Relaxed structures: FeAlSi2

A uniaxial stress strained FeAlSi2 along [001]. Positive strain is tensile. Indices refer to the conventional cell of the ordered crystal (Cmcm). The atoms and the rest of the lattice relaxed, so that the only stress is the imposed one.

FeAlSi2 (Cmcm), unstable to distortion according to a learned potential, relaxed in PBEsol (GPAW):
{"group": "Cmcm", "cell": {"a": 3.476, "b": 8.386, "c": 7.091}, "sites": [["Al", "4c", 0, 0.063, 0.25], ["Fe", "4c", 0, 0.2199, 0.75], ["Si", "8f", 0, 0.3549, 0.0437]]}

FeAlSi2 (Cmcm), +1.5% uniaxial strain along [001], relaxed in r2SCAN (VASP):
{"group": "Cmcm", "cell": {"a": 3.455, "b": 8.319, "c": 7.177}, "sites": [["Al", "4c", 0, 0.0624, 0.25], ["Fe", "4c", 0, 0.2207, 0.75], ["Si", "8f", 0, 0.3536, 0.0438]]}

FeAlSi2 (Cmcm), +1.5% uniaxial strain along [001], relaxed in PBEsol (GPAW):
{"group": "Cmcm", "cell": {"a": 3.451, "b": 8.382, "c": 7.197}, "sites": [["Al", "4c", 0, 0.0625, 0.25], ["Fe", "4c", 0, 0.2206, 0.75], ["Si", "8f", 0, 0.3548, 0.0433]]}

FeAlSi2 (Cmcm), +3% uniaxial strain along [001], relaxed in r2SCAN (VASP):
{"group": "Cmcm", "cell": {"a": 3.435, "b": 8.313, "c": 7.283}, "sites": [["Al", "4c", 0, 0.0622, 0.25], ["Fe", "4c", 0, 0.2211, 0.75], ["Si", "8f", 0, 0.3536, 0.0434]]}

FeAlSi2 (Cmcm), +3% uniaxial strain along [001], relaxed in PBEsol (GPAW):
{"group": "Cmcm", "cell": {"a": 3.428, "b": 8.378, "c": 7.304}, "sites": [["Al", "4c", 0, 0.0622, 0.25], ["Fe", "4c", 0, 0.221, 0.75], ["Si", "8f", 0, 0.3549, 0.0429]]}

FeAlSi2 (Cmcm), +4.5% uniaxial strain along [001], relaxed in r2SCAN (VASP):
{"group": "Cmcm", "cell": {"a": 3.417, "b": 8.307, "c": 7.389}, "sites": [["Al", "4c", 0, 0.0621, 0.25], ["Fe", "4c", 0, 0.2214, 0.75], ["Si", "8f", 0, 0.3537, 0.0432]]}

FeAlSi2 (Cmcm), +4.5% uniaxial strain along [001], relaxed in PBEsol (GPAW):
{"group": "Cmcm", "cell": {"a": 3.399, "b": 8.381, "c": 7.41}, "sites": [["Al", "4c", 0, 0.0619, 0.25], ["Fe", "4c", 0, 0.2213, 0.75], ["Si", "8f", 0, 0.3553, 0.0425]]}

FeAlSi2 (Cmcm), +4.5% uniaxial strain along [001], other dimensions held, relaxed in r2SCAN (VASP):
{"group": "Cmcm", "cell": {"a": 3.478, "b": 8.324, "c": 7.389}, "sites": [["Al", "4c", 0, 0.0626, 0.25], ["Fe", "4c", 0, 0.2212, 0.75], ["Si", "8f", 0, 0.3527, 0.0439]]}

FeAlSi2 (Cmcm), +4.5% uniaxial strain along [001], other dimensions held, relaxed in PBEsol (GPAW):
{"group": "Cmcm", "cell": {"a": 3.476, "b": 8.387, "c": 7.41}, "sites": [["Al", "4c", 0, 0.0628, 0.25], ["Fe", "4c", 0, 0.221, 0.75], ["Si", "8f", 0, 0.3539, 0.0435]]}
